Relaxed structures: TaV2N

Films of TaV2N with (010) faces were cut to different thicknesses. Each has the bulk's composition, and bare surfaces. Indices refer to the conventional cell of the ordered crystal (C2/m). The in-plane lattice was held at the bulk's, and all atoms relaxed.

The (010) surface of TaV2N (C2/m), 4.4 Å film, relaxed in r2SCAN (VASP):
8
Lattice="2.8405 0.0069 0 -0.8982 7.9164 0 0 0 15.1807" pbc="T T F"
N 0 0 6.449
Ta -0.449 3.958 6.521
V 1.423 1.374 6.591
V 0.519 6.549 6.591
V 0.969 2.591 8.59
V 0.974 5.332 8.59
Ta 0 0 8.66
N -0.449 3.958 8.732

The (010) surface of TaV2N (C2/m), 4.4 Å film, relaxed in PBEsol (GPAW):
8
Lattice="2.8318 -0.0008 0 -0.9169 7.9008 0 0 0 15.1807" pbc="T T F"
N 0 0 6.434
V 1.429 1.364 6.591
Ta -0.458 3.95 6.553
V 0.486 6.536 6.591
Ta 0 0 8.628
V 0.944 2.586 8.59
V 0.97 5.314 8.59
N -0.458 3.95 8.747

The (010) surface of TaV2N (C2/m), 6.5 Å film, relaxed in r2SCAN (VASP):
12
Lattice="2.8405 0.0069 0 -0.8982 7.9164 0 0 0 17.3615" pbc="T T F"
N 0 0 6.378
V 1.442 1.351 6.552
Ta -0.449 3.958 6.574
V 0.501 6.573 6.552
Ta 0 0 8.681
V 0.968 2.512 8.681
N -0.449 3.958 8.681
V 0.975 5.411 8.681
V 1.442 1.351 10.81
Ta -0.449 3.958 10.787
V 0.501 6.573 10.81
N 0 0 10.984

The (010) surface of TaV2N (C2/m), 6.5 Å film, relaxed in PBEsol (GPAW):
12
Lattice="2.8318 -0.0008 0 -0.9169 7.9008 0 0 0 17.3615" pbc="T T F"
N 0 0 6.396
V 1.441 1.34 6.571
Ta -0.458 3.95 6.593
V 0.474 6.56 6.571
Ta 0 0 8.681
V 0.942 2.508 8.681
N -0.458 3.95 8.681
V 0.973 5.392 8.681
V 1.441 1.34 10.791
Ta -0.458 3.95 10.769
V 0.474 6.56 10.791
N 0 0 10.965
